Relaxed structures: Cd4ZnS2Se3

In Cd4ZnS2Se3, every Cd atom was replaced by Sn or Hg. Each began in the structure of Cd4ZnS2Se3, and the atoms and the lattice relaxed within its symmetry.

Hg4ZnS2Se3 (Imm2), held on the lattice of Cd4ZnS2Se3, relaxed in PBEsol (VASP):
{"group": "Imm2", "cell": {"a": 4.159, "b": 20.837, "c": 5.89}, "sites": [["Hg", "4d", 0, 0.1891, 0.9969], ["Hg", "4d", 0, 0.4043, 0.0072], ["S", "4d", 0, 0.0899, 0.7568], ["Se", "2b", 0, 0.5, 0.711], ["Se", "4d", 0, 0.2988, 0.765], ["Zn", "2a", 0, 0, 0.9872]]}
